Relaxed structures: NiCu2Sn4

A uniaxial stress strained NiCu2Sn4 along [001]. Positive strain is tensile. Indices refer to the conventional cell of the ordered crystal (C2/m). The atoms and the rest of the lattice relaxed, so that the only stress is the imposed one.

NiCu2Sn4 (C2/m), -1% uniaxial strain along [001], relaxed in r2SCAN (our DFT code):
{"group": "C2/m", "cell": {"a": 12.411, "b": 4.155, "c": 5.31, "beta": 105.15}, "sites": [["Cu", "4i", 0.2154, 0, 0.3488], ["Ni", "2a", 0, 0, 0], ["Sn", "4i", 0.0621, 0.5, 0.3005], ["Sn", "4i", 0.171, 0, 0.8228]]}

NiCu2Sn4 (C2/m), -1% uniaxial strain along [001], relaxed in PBEsol (our DFT code):
{"group": "C2/m", "cell": {"a": 12.321, "b": 4.128, "c": 5.296, "beta": 105.68}, "sites": [["Cu", "4i", 0.2156, 0, 0.3467], ["Ni", "2a", 0, 0, 0], ["Sn", "4i", 0.063, 0.5, 0.3014], ["Sn", "4i", 0.1697, 0, 0.8191]]}

NiCu2Sn4 (C2/m), -1% uniaxial strain along [001], relaxed in r2SCAN+rVV10 (our DFT code):
{"group": "C2/m", "cell": {"a": 12.342, "b": 4.134, "c": 5.293, "beta": 105.36}, "sites": [["Cu", "4i", 0.2153, 0, 0.348], ["Ni", "2a", 0, 0, 0], ["Sn", "4i", 0.0622, 0.5, 0.3012], ["Sn", "4i", 0.1708, 0, 0.8216]]}

NiCu2Sn4 (C2/m), -1% uniaxial strain along [001], relaxed in HSE06 (our DFT code):
{"group": "C2/m", "cell": {"a": 12.397, "b": 4.158, "c": 5.33, "beta": 104.94}, "sites": [["Cu", "4i", 0.2149, 0, 0.3488], ["Ni", "2a", 0, 0, 0], ["Sn", "4i", 0.0601, 0.5, 0.2975], ["Sn", "4i", 0.1705, 0, 0.8234]]}

NiCu2Sn4 (C2/m), -1% uniaxial strain along [001], relaxed in LDA (CP2K):
{"group": "C2/m", "cell": {"a": 12.199, "b": 4.092, "c": 5.247, "beta": 105.54}, "sites": [["Cu", "4i", 0.2141, 0, 0.3476], ["Ni", "2a", 0, 0, 0], ["Sn", "4i", 0.0615, 0.5, 0.3018], ["Sn", "4i", 0.1706, 0, 0.822]]}

NiCu2Sn4 (C2/m), +1% uniaxial strain along [001], relaxed in r2SCAN (our DFT code):
{"group": "C2/m", "cell": {"a": 12.35, "b": 4.127, "c": 5.417, "beta": 105.6}, "sites": [["Cu", "4i", 0.2153, 0, 0.3486], ["Ni", "2a", 0, 0, 0], ["Sn", "4i", 0.0614, 0.5, 0.301], ["Sn", "4i", 0.1712, 0, 0.8236]]}

NiCu2Sn4 (C2/m), +1% uniaxial strain along [001], relaxed in PBEsol (our DFT code):
{"group": "C2/m", "cell": {"a": 12.268, "b": 4.098, "c": 5.403, "beta": 106.14}, "sites": [["Cu", "4i", 0.2156, 0, 0.3464], ["Ni", "2a", 0, 0, 0], ["Sn", "4i", 0.0623, 0.5, 0.3021], ["Sn", "4i", 0.1699, 0, 0.8199]]}

NiCu2Sn4 (C2/m), +1% uniaxial strain along [001], relaxed in r2SCAN+rVV10 (our DFT code):
{"group": "C2/m", "cell": {"a": 12.285, "b": 4.106, "c": 5.4, "beta": 105.81}, "sites": [["Cu", "4i", 0.2152, 0, 0.3478], ["Ni", "2a", 0, 0, 0], ["Sn", "4i", 0.0615, 0.5, 0.3018], ["Sn", "4i", 0.171, 0, 0.8225]]}

NiCu2Sn4 (C2/m), +1% uniaxial strain along [001], relaxed in HSE06 (our DFT code):
{"group": "C2/m", "cell": {"a": 12.357, "b": 4.132, "c": 5.438, "beta": 105.23}, "sites": [["Cu", "4i", 0.2147, 0, 0.3488], ["Ni", "2a", 0, 0, 0], ["Sn", "4i", 0.0592, 0.5, 0.2975], ["Sn", "4i", 0.171, 0, 0.825]]}

NiCu2Sn4 (C2/m), +1% uniaxial strain along [001], relaxed in LDA (CP2K):
{"group": "C2/m", "cell": {"a": 12.146, "b": 4.062, "c": 5.353, "beta": 106.01}, "sites": [["Cu", "4i", 0.214, 0, 0.3473], ["Ni", "2a", 0, 0, 0], ["Sn", "4i", 0.0609, 0.5, 0.3025], ["Sn", "4i", 0.1708, 0, 0.823]]}

NiCu2Sn4 (C2/m), +2% uniaxial strain along [001], relaxed in r2SCAN (our DFT code):
{"group": "C2/m", "cell": {"a": 12.329, "b": 4.11, "c": 5.47, "beta": 105.79}, "sites": [["Cu", "4i", 0.2154, 0, 0.3484], ["Ni", "2a", 0, 0, 0], ["Sn", "4i", 0.0612, 0.5, 0.3015], ["Sn", "4i", 0.1713, 0, 0.8241]]}

NiCu2Sn4 (C2/m), +2% uniaxial strain along [001], relaxed in PBEsol (our DFT code):
{"group": "C2/m", "cell": {"a": 12.247, "b": 4.081, "c": 5.457, "beta": 106.37}, "sites": [["Cu", "4i", 0.2157, 0, 0.3462], ["Ni", "2a", 0, 0, 0], ["Sn", "4i", 0.0621, 0.5, 0.3025], ["Sn", "4i", 0.1698, 0, 0.8203]]}

NiCu2Sn4 (C2/m), +2% uniaxial strain along [001], relaxed in r2SCAN+rVV10 (our DFT code):
{"group": "C2/m", "cell": {"a": 12.264, "b": 4.089, "c": 5.453, "beta": 106.01}, "sites": [["Cu", "4i", 0.2154, 0, 0.3476], ["Ni", "2a", 0, 0, 0], ["Sn", "4i", 0.0612, 0.5, 0.3022], ["Sn", "4i", 0.171, 0, 0.823]]}

NiCu2Sn4 (C2/m), +2% uniaxial strain along [001], relaxed in HSE06 (our DFT code):
{"group": "C2/m", "cell": {"a": 12.341, "b": 4.116, "c": 5.492, "beta": 105.43}, "sites": [["Cu", "4i", 0.2149, 0, 0.3486], ["Ni", "2a", 0, 0, 0], ["Sn", "4i", 0.059, 0.5, 0.2979], ["Sn", "4i", 0.1712, 0, 0.8257]]}

NiCu2Sn4 (C2/m), +2% uniaxial strain along [001], relaxed in LDA (CP2K):
{"group": "C2/m", "cell": {"a": 12.128, "b": 4.045, "c": 5.406, "beta": 106.21}, "sites": [["Cu", "4i", 0.2142, 0, 0.3471], ["Ni", "2a", 0, 0, 0], ["Sn", "4i", 0.0607, 0.5, 0.303], ["Sn", "4i", 0.1708, 0, 0.8236]]}

NiCu2Sn4 (C2/m), +2% uniaxial strain along [001], other dimensions held, relaxed in r2SCAN (our DFT code):
{"group": "C2/m", "cell": {"a": 12.397, "b": 4.141, "c": 5.47, "beta": 105.68}, "sites": [["Cu", "4i", 0.2154, 0, 0.3492], ["Ni", "2a", 0, 0, 0], ["Sn", "4i", 0.0613, 0.5, 0.3007], ["Sn", "4i", 0.1714, 0, 0.8248]]}

NiCu2Sn4 (C2/m), +2% uniaxial strain along [001], other dimensions held, relaxed in PBEsol (our DFT code):
{"group": "C2/m", "cell": {"a": 12.31, "b": 4.114, "c": 5.457, "beta": 106.23}, "sites": [["Cu", "4i", 0.2156, 0, 0.3469], ["Ni", "2a", 0, 0, 0], ["Sn", "4i", 0.0623, 0.5, 0.3016], ["Sn", "4i", 0.17, 0, 0.8208]]}

NiCu2Sn4 (C2/m), +2% uniaxial strain along [001], other dimensions held, relaxed in r2SCAN+rVV10 (our DFT code):
{"group": "C2/m", "cell": {"a": 12.329, "b": 4.121, "c": 5.453, "beta": 105.9}, "sites": [["Cu", "4i", 0.2153, 0, 0.3484], ["Ni", "2a", 0, 0, 0], ["Sn", "4i", 0.0613, 0.5, 0.3014], ["Sn", "4i", 0.1712, 0, 0.8236]]}

NiCu2Sn4 (C2/m), +2% uniaxial strain along [001], other dimensions held, relaxed in HSE06 (our DFT code):
{"group": "C2/m", "cell": {"a": 12.393, "b": 4.146, "c": 5.492, "beta": 105.37}, "sites": [["Cu", "4i", 0.2147, 0, 0.3491], ["Ni", "2a", 0, 0, 0], ["Sn", "4i", 0.059, 0.5, 0.2972], ["Sn", "4i", 0.1712, 0, 0.8261]]}

NiCu2Sn4 (C2/m), +2% uniaxial strain along [001], other dimensions held, relaxed in LDA (CP2K):
{"group": "C2/m", "cell": {"a": 12.188, "b": 4.079, "c": 5.406, "beta": 106.09}, "sites": [["Cu", "4i", 0.214, 0, 0.3479], ["Ni", "2a", 0, 0, 0], ["Sn", "4i", 0.0609, 0.5, 0.3021], ["Sn", "4i", 0.1709, 0, 0.8242]]}
